Relaxed structures: Cu4AgAl5

A uniaxial stress strained Cu4AgAl5 along [110]. Positive strain is tensile. Indices refer to the conventional cell of the ordered crystal (P4/mmm). The atoms and the rest of the lattice relaxed, so that the only stress is the imposed one.

Cu4AgAl5 (P4/mmm), relaxed in HSEsol (doubtful: it relaxed to a cell whose proportions differ from the given one's by over 8%):
{"group": "P4/mmm", "cell": {"a": 2.884, "c": 16.404}, "sites": [["Ag", "1a", 0, 0, 0], ["Al", "1d", 0.5, 0.5, 0.5], ["Al", "2h", 0.5, 0.5, 0.1203], ["Al", "2h", 0.5, 0.5, 0.3107], ["Cu", "2g", 0, 0, 0.2155], ["Cu", "2g", 0, 0, 0.4054]]}

Cu4AgAl5 (P4/mmm), relaxed in HSE06:
{"group": "P4/mmm", "cell": {"a": 2.903, "c": 16.682}, "sites": [["Ag", "1a", 0, 0, 0], ["Al", "1d", 0.5, 0.5, 0.5], ["Al", "2h", 0.5, 0.5, 0.1214], ["Al", "2h", 0.5, 0.5, 0.3113], ["Cu", "2g", 0, 0, 0.2165], ["Cu", "2g", 0, 0, 0.4058]]}

Cu4AgAl5 (P4/mmm), -2.4% uniaxial strain along [110], relaxed in r2SCAN (doubtful: the k-mesh, or the interpolation on it, may be too coarse):
{"group": "Cmmm", "cell": {"a": 3.895, "b": 3.946, "c": 17.828}, "sites": [["Ag", "2a", 0, 0, 0], ["Al", "2c", 0, 0.5, 0.5], ["Al", "4l", 0, 0.5, 0.12], ["Al", "4l", 0, 0.5, 0.3094], ["Cu", "4k", 0, 0, 0.214], ["Cu", "4k", 0, 0, 0.4049]]}

Cu4AgAl5 (P4/mmm), -2.4% uniaxial strain along [110], relaxed in PBEsol (doubtful: the k-mesh, or the interpolation on it, may be too coarse):
{"group": "Cmmm", "cell": {"a": 3.876, "b": 3.948, "c": 17.783}, "sites": [["Ag", "2a", 0, 0, 0], ["Al", "2c", 0, 0.5, 0.5], ["Al", "4l", 0, 0.5, 0.1184], ["Al", "4l", 0, 0.5, 0.3084], ["Cu", "4k", 0, 0, 0.2126], ["Cu", "4k", 0, 0, 0.4044]]}

Cu4AgAl5 (P4/mmm), -2.4% uniaxial strain along [110], relaxed in HSEsol (doubtful: it relaxed to a cell whose proportions differ from the given one's by over 8%):
{"group": "Cmmm", "cell": {"a": 3.98, "b": 4.045, "c": 16.885}, "sites": [["Ag", "2a", 0, 0, 0], ["Al", "2c", 0, 0.5, 0.5], ["Al", "4l", 0, 0.5, 0.1207], ["Al", "4l", 0, 0.5, 0.312], ["Cu", "4k", 0, 0, 0.2165], ["Cu", "4k", 0, 0, 0.4067]]}

Cu4AgAl5 (P4/mmm), -2.4% uniaxial strain along [110], relaxed in HSE06:
{"group": "Cmmm", "cell": {"a": 4.008, "b": 4.071, "c": 17.147}, "sites": [["Ag", "2a", 0, 0, 0], ["Al", "2c", 0, 0.5, 0.5], ["Al", "4l", 0, 0.5, 0.1214], ["Al", "4l", 0, 0.5, 0.3126], ["Cu", "4k", 0, 0, 0.2171], ["Cu", "4k", 0, 0, 0.407]]}

Cu4AgAl5 (P4/mmm), -1.2% uniaxial strain along [110], relaxed in r2SCAN (doubtful: the k-mesh, or the interpolation on it, may be too coarse):
{"group": "Cmmm", "cell": {"a": 3.943, "b": 3.973, "c": 17.497}, "sites": [["Ag", "2a", 0, 0, 0], ["Al", "2c", 0, 0.5, 0.5], ["Al", "4l", 0, 0.5, 0.1205], ["Al", "4l", 0, 0.5, 0.3104], ["Cu", "4k", 0, 0, 0.2151], ["Cu", "4k", 0, 0, 0.4057]]}

Cu4AgAl5 (P4/mmm), -1.2% uniaxial strain along [110], relaxed in PBEsol (doubtful: the k-mesh, or the interpolation on it, may be too coarse):
{"group": "Cmmm", "cell": {"a": 3.923, "b": 3.965, "c": 17.52}, "sites": [["Ag", "2a", 0, 0, 0], ["Al", "2c", 0, 0.5, 0.5], ["Al", "4l", 0, 0.5, 0.1184], ["Al", "4l", 0, 0.5, 0.3088], ["Cu", "4k", 0, 0, 0.2131], ["Cu", "4k", 0, 0, 0.4048]]}

Cu4AgAl5 (P4/mmm), -1.2% uniaxial strain along [110], relaxed in HSEsol:
{"group": "Cmmm", "cell": {"a": 4.029, "b": 4.063, "c": 16.625}, "sites": [["Ag", "2a", 0, 0, 0], ["Al", "2c", 0, 0.5, 0.5], ["Al", "4l", 0, 0.5, 0.1206], ["Al", "4l", 0, 0.5, 0.3112], ["Cu", "4k", 0, 0, 0.216], ["Cu", "4k", 0, 0, 0.4059]]}

Cu4AgAl5 (P4/mmm), -1.2% uniaxial strain along [110], relaxed in HSE06:
{"group": "Cmmm", "cell": {"a": 4.057, "b": 4.076, "c": 16.992}, "sites": [["Ag", "2a", 0, 0, 0], ["Al", "2c", 0, 0.5, 0.5], ["Al", "4l", 0, 0.5, 0.1213], ["Al", "4l", 0, 0.5, 0.3123], ["Cu", "4k", 0, 0, 0.217], ["Cu", "4k", 0, 0, 0.4068]]}

Cu4AgAl5 (P4/mmm), +1.2% uniaxial strain along [110], relaxed in r2SCAN (doubtful: the cells may differ in a second way, such as a distortion that only some of them made, so their differences needn't come from the stated change):
{"group": "Cmmm", "cell": {"a": 4.039, "b": 4.051, "c": 16.725}, "sites": [["Ag", "2a", 0, 0, 0], ["Al", "2c", 0, 0.5, 0.5], ["Al", "4l", 0, 0.5, 0.1219], ["Al", "4l", 0, 0.5, 0.3126], ["Cu", "4k", 0, 0, 0.2174], ["Cu", "4k", 0, 0, 0.4071]]}

Cu4AgAl5 (P4/mmm), +1.2% uniaxial strain along [110], relaxed in PBEsol (doubtful: the cells may differ in a second way, such as a distortion that only some of them made, so their differences needn't come from the stated change):
{"group": "Cmmm", "cell": {"a": 4.018, "b": 4.019, "c": 16.908}, "sites": [["Ag", "2a", 0, 0, 0], ["Al", "2c", 0, 0.5, 0.5], ["Al", "4l", 0, 0.5, 0.119], ["Al", "4l", 0, 0.5, 0.3107], ["Cu", "4k", 0, 0, 0.215], ["Cu", "4k", 0, 0, 0.4061]]}

Cu4AgAl5 (P4/mmm), +2.4% uniaxial strain along [110], relaxed in r2SCAN (doubtful):
{"group": "Cmmm", "cell": {"a": 4.079, "b": 4.087, "c": 16.424}, "sites": [["Ag", "2a", 0, 0, 0], ["Al", "2c", 0, 0.5, 0.5], ["Al", "4l", 0, 0.5, 0.1218], ["Al", "4l", 0, 0.5, 0.3121], ["Cu", "4k", 0, 0, 0.2172], ["Cu", "4k", 0, 0, 0.4063]]}

Cu4AgAl5 (P4/mmm), +2.4% uniaxial strain along [110], other dimensions held, relaxed in r2SCAN (doubtful: the k-mesh, or the interpolation on it, may be too coarse):
{"group": "Cmmm", "cell": {"a": 3.991, "b": 4.087, "c": 17.247}, "sites": [["Ag", "2a", 0, 0, 0], ["Al", "2c", 0, 0.5, 0.5], ["Al", "4l", 0, 0.5, 0.1224], ["Al", "4l", 0, 0.5, 0.3128], ["Cu", "4k", 0, 0, 0.2178], ["Cu", "4k", 0, 0, 0.4074]]}

Cu4AgAl5 (P4/mmm), +2.4% uniaxial strain along [110], other dimensions held, relaxed in PBEsol (doubtful: the k-mesh, or the interpolation on it, may be too coarse):
{"group": "Cmmm", "cell": {"a": 3.971, "b": 4.066, "c": 17.34}, "sites": [["Ag", "2a", 0, 0, 0], ["Al", "2c", 0, 0.5, 0.5], ["Al", "4l", 0, 0.5, 0.119], ["Al", "4l", 0, 0.5, 0.3099], ["Cu", "4k", 0, 0, 0.2143], ["Cu", "4k", 0, 0, 0.4056]]}

Cu4AgAl5 (P4/mmm), +2.4% uniaxial strain along [110], other dimensions held, relaxed in HSEsol:
{"group": "Cmmm", "cell": {"a": 4.078, "b": 4.176, "c": 16.41}, "sites": [["Ag", "2a", 0, 0, 0], ["Al", "2c", 0, 0.5, 0.5], ["Al", "4l", 0, 0.5, 0.1208], ["Al", "4l", 0, 0.5, 0.3111], ["Cu", "4k", 0, 0, 0.2162], ["Cu", "4k", 0, 0, 0.4056]]}

Cu4AgAl5 (P4/mmm), +2.4% uniaxial strain along [110], other dimensions held, relaxed in HSE06:
{"group": "Cmmm", "cell": {"a": 4.106, "b": 4.205, "c": 16.67}, "sites": [["Ag", "2a", 0, 0, 0], ["Al", "2c", 0, 0.5, 0.5], ["Al", "4l", 0, 0.5, 0.1218], ["Al", "4l", 0, 0.5, 0.3118], ["Cu", "4k", 0, 0, 0.2171], ["Cu", "4k", 0, 0, 0.406]]}
